Relaxed structures: NbVO4

One point defect at a time was put into NbVO4: O vacancy (next to 1 Nb and 2 V); Nb vacancy. The perfect cell has 36 atoms. Its lattice was held, and the atoms relaxed.

NbVO4 (I41md), spin-polarized, relaxed in PBEsol:
{"group": "I4_1md", "cell": {"a": 6.625, "c": 5.888}, "sites": [["Nb", "4a", 0, 0, 0.7636], ["O", "8b", 0, 0.2944, 0.2484], ["O", "8b", 0, 0.3011, 0.7452], ["V", "4a", 0, 0, 0.2492]]}

A neutral O vacancy (next to 1 Nb and 2 V) in NbVO4 (I41md), 36-atom cell, spin-polarized, relaxed in PBEsol:
35
Lattice="-3.8835 -4.6843 2.6193 -3.8835 4.6843 2.6193 -1.0546 0 -9.9409" pbc="T T T"
O -4.159 -0.964 -7.826
O -5.714 -3.721 -6.776
O -5.727 0.928 -6.768
O -2.914 1.402 -6.828
V -4.119 0.021 -6.145
V -6.775 -2.298 -5.935
O -2.462 -0.957 -5.459
O -5.191 -1.344 -5.293
O -5.302 3.269 -5.329
O -8.013 -0.948 -5.226
O -4.093 1.011 -4.358
O -3.964 -3.757 -4.298
O -6.885 1.377 -4.294
Nb -2.533 0.005 -3.764
V -5.426 2.274 -3.733
Nb -5.236 -2.327 -3.603
Nb -8.057 -0.044 -3.49
O -3.597 -1.393 -2.841
O -6.347 -0.883 -2.691
O -5.106 1.575 -2.01
O -2.492 0.974 -1.921
O -5.194 -3.295 -1.807
V -0.821 -0.007 -1.205
V -3.625 -2.37 -1.136
V -6.024 0.293 -1.079
Nb -3.629 2.126 -0.806
O -2.012 -1.382 -0.511
O -4.818 -1.05 -0.393
O -4.746 3.692 -0.401
O -3.62 -3.329 0.588
O -6.442 0.91 0.703
O -3.403 1.352 0.913
Nb -2.053 -2.354 1.165
Nb -4.8 -0.028 1.311
O -5.878 -1.433 2.225

A neutral Nb vacancy in NbVO4 (I41md), 36-atom cell, spin-polarized, relaxed in PBEsol:
35
Lattice="-3.8835 -4.6843 2.6193 -3.8835 4.6843 2.6193 -1.0546 0 -9.9409" pbc="T T T"
O -4.172 -0.919 -7.812
O -4.204 3.752 -7.802
O -3.115 1.376 -6.987
O -5.712 0.945 -6.777
V -4.006 0.145 -6.174
V -6.768 -2.188 -5.827
O -5.397 -1.342 -5.494
O -2.504 -0.942 -5.424
O -5.298 3.262 -5.252
O -4.086 0.957 -4.364
O -3.933 -3.884 -4.317
O -6.833 1.408 -4.228
Nb -2.412 0.114 -3.788
V -5.232 2.315 -3.556
Nb -8.182 0.101 -3.406
O -3.579 3.25 -2.861
O -3.493 -1.352 -2.728
O -6.434 -0.947 -2.739
O -2.393 0.919 -1.876
O -5.191 1.316 -1.804
O -5.077 -3.279 -1.656
V -3.621 -2.244 -1.349
V -6.363 -0.197 -1.272
V -0.867 -0.065 -1.195
Nb -3.64 2.283 -1.115
O -2.028 -1.405 -0.418
O -4.772 -0.939 -0.332
O -4.748 3.735 -0.302
O -0.873 0.958 0.538
O -3.556 1.412 0.633
O -3.568 -3.311 0.708
O -6.313 0.985 0.796
Nb -2.071 -2.381 1.298
Nb -4.815 0.022 1.376
O -5.897 -1.416 2.274
